Relaxed structures: Hf2ZrTiSe8

Biaxial strain was applied to Hf2ZrTiSe8 in the (100) plane. Positive strain is tensile. Indices refer to the conventional cell of the ordered crystal (P2). The atoms and the rest of the lattice relaxed, so that the only stress is the imposed one.

Hf2ZrTiSe8 (P2), -1.6% biaxial strain in the (100) plane, relaxed in r2SCAN+D3(BJ) (VASP):
{"group": "P2", "cell": {"a": 6.19, "b": 7.304, "c": 6.318, "beta": 90.08}, "sites": [["Hf", "1a", 0, 0.9987, 0], ["Hf", "1b", 0, 0.2485, 0.5], ["Se", "2e", 0.2512, 0.9934, 0.6631], ["Se", "2e", 0.2526, 0.5075, 0.6591], ["Se", "2e", 0.2533, 0.752, 0.1782], ["Se", "2e", 0.2589, 0.2476, 0.1674], ["Ti", "1b", 0, 0.7488, 0.5], ["Zr", "1a", 0, 0.5029, 0]]}

Hf2ZrTiSe8 (P2), -1.6% biaxial strain in the (100) plane, relaxed in rev-vdW-DF2 (VASP):
{"group": "P2", "cell": {"a": 6.169, "b": 7.274, "c": 6.292, "beta": 90.01}, "sites": [["Hf", "1a", 0, 0.9994, 0], ["Hf", "1b", 0, 0.2474, 0.5], ["Se", "2e", 0.2572, 0.994, 0.6628], ["Se", "2e", 0.2583, 0.5086, 0.6591], ["Se", "2e", 0.2592, 0.7512, 0.178], ["Se", "2e", 0.265, 0.2476, 0.1672], ["Ti", "1b", 0, 0.7468, 0.5], ["Zr", "1a", 0, 0.5038, 0]]}

Hf2ZrTiSe8 (P2), -0.8% biaxial strain in the (100) plane, relaxed in r2SCAN+D3(BJ) (VASP):
{"group": "P2", "cell": {"a": 6.167, "b": 7.363, "c": 6.369, "beta": 90.08}, "sites": [["Hf", "1a", 0, 0.9986, 0], ["Hf", "1b", 0, 0.2485, 0.5], ["Se", "2e", 0.2502, 0.9933, 0.6631], ["Se", "2e", 0.2515, 0.5074, 0.6591], ["Se", "2e", 0.2522, 0.7522, 0.1782], ["Se", "2e", 0.2577, 0.2477, 0.1675], ["Ti", "1b", 0, 0.7488, 0.5], ["Zr", "1a", 0, 0.5027, 0]]}

Hf2ZrTiSe8 (P2), -0.8% biaxial strain in the (100) plane, relaxed in rev-vdW-DF2 (VASP):
{"group": "P2", "cell": {"a": 6.142, "b": 7.333, "c": 6.344, "beta": 90.02}, "sites": [["Hf", "1a", 0, 0.9994, 0], ["Hf", "1b", 0, 0.247, 0.5], ["Se", "2e", 0.2562, 0.994, 0.6629], ["Se", "2e", 0.2573, 0.5087, 0.6591], ["Se", "2e", 0.2581, 0.7512, 0.1781], ["Se", "2e", 0.2638, 0.2476, 0.1672], ["Ti", "1b", 0, 0.7464, 0.5], ["Zr", "1a", 0, 0.5039, 0]]}

Hf2ZrTiSe8 (P2), +0.8% biaxial strain in the (100) plane, relaxed in r2SCAN+D3(BJ) (VASP):
{"group": "P2", "cell": {"a": 6.122, "b": 7.482, "c": 6.472, "beta": 90.08}, "sites": [["Hf", "1a", 0, 0.9983, 0], ["Hf", "1b", 0, 0.2492, 0.5], ["Se", "2e", 0.2479, 0.993, 0.663], ["Se", "2e", 0.2493, 0.507, 0.659], ["Se", "2e", 0.2499, 0.7524, 0.1781], ["Se", "2e", 0.2552, 0.2477, 0.1675], ["Ti", "1b", 0, 0.7498, 0.5], ["Zr", "1a", 0, 0.5025, 0]]}

Hf2ZrTiSe8 (P2), +0.8% biaxial strain in the (100) plane, relaxed in rev-vdW-DF2 (VASP):
{"group": "P2", "cell": {"a": 6.088, "b": 7.451, "c": 6.446, "beta": 90.06}, "sites": [["Hf", "1a", 0, 0.9992, 0], ["Hf", "1b", 0, 0.2475, 0.5], ["Se", "2e", 0.2541, 0.9937, 0.6629], ["Se", "2e", 0.2552, 0.5083, 0.6591], ["Se", "2e", 0.256, 0.7516, 0.1782], ["Se", "2e", 0.2615, 0.2479, 0.1673], ["Ti", "1b", 0, 0.747, 0.5], ["Zr", "1a", 0, 0.5037, 0]]}

Hf2ZrTiSe8 (P2), +1.6% biaxial strain in the (100) plane, relaxed in r2SCAN+D3(BJ) (VASP):
{"group": "P2", "cell": {"a": 6.097, "b": 7.541, "c": 6.523, "beta": 90.07}, "sites": [["Hf", "1a", 0, 0.9985, 0], ["Hf", "1b", 0, 0.249, 0.5], ["Se", "2e", 0.2469, 0.9931, 0.6631], ["Se", "2e", 0.2482, 0.507, 0.6589], ["Se", "2e", 0.2489, 0.7524, 0.178], ["Se", "2e", 0.254, 0.2476, 0.1676], ["Ti", "1b", 0, 0.7495, 0.5], ["Zr", "1a", 0, 0.5027, 0]]}

Hf2ZrTiSe8 (P2), +1.6% biaxial strain in the (100) plane, relaxed in rev-vdW-DF2 (VASP):
{"group": "P2", "cell": {"a": 6.06, "b": 7.511, "c": 6.497, "beta": 90.06}, "sites": [["Hf", "1a", 0, 0.999, 0], ["Hf", "1b", 0, 0.2476, 0.5], ["Se", "2e", 0.2531, 0.9935, 0.663], ["Se", "2e", 0.2542, 0.508, 0.6591], ["Se", "2e", 0.255, 0.7518, 0.1781], ["Se", "2e", 0.2604, 0.248, 0.1674], ["Ti", "1b", 0, 0.7472, 0.5], ["Zr", "1a", 0, 0.5036, 0]]}

Hf2ZrTiSe8 (P2), +1.6% biaxial strain in the (100) plane, other dimensions held, relaxed in r2SCAN+D3(BJ) (VASP):
{"group": "P2", "cell": {"a": 6.144, "b": 7.541, "c": 6.523, "beta": 90.08}, "sites": [["Hf", "1a", 0, 0.9981, 0], ["Hf", "1b", 0, 0.2494, 0.5], ["Se", "2e", 0.2454, 0.993, 0.6631], ["Se", "2e", 0.2466, 0.5069, 0.659], ["Se", "2e", 0.2472, 0.7525, 0.178], ["Se", "2e", 0.2524, 0.2477, 0.1676], ["Ti", "1b", 0, 0.7501, 0.5], ["Zr", "1a", 0, 0.5023, 0]]}

Hf2ZrTiSe8 (P2), +1.6% biaxial strain in the (100) plane, other dimensions held, relaxed in rev-vdW-DF2 (VASP):
{"group": "P2", "cell": {"a": 6.114, "b": 7.511, "c": 6.497, "beta": 90.03}, "sites": [["Hf", "1a", 0, 0.9992, 0], ["Hf", "1b", 0, 0.247, 0.5], ["Se", "2e", 0.2512, 0.9937, 0.6629], ["Se", "2e", 0.2523, 0.5083, 0.6589], ["Se", "2e", 0.253, 0.7518, 0.178], ["Se", "2e", 0.2584, 0.248, 0.1673], ["Ti", "1b", 0, 0.7465, 0.5], ["Zr", "1a", 0, 0.5038, 0]]}
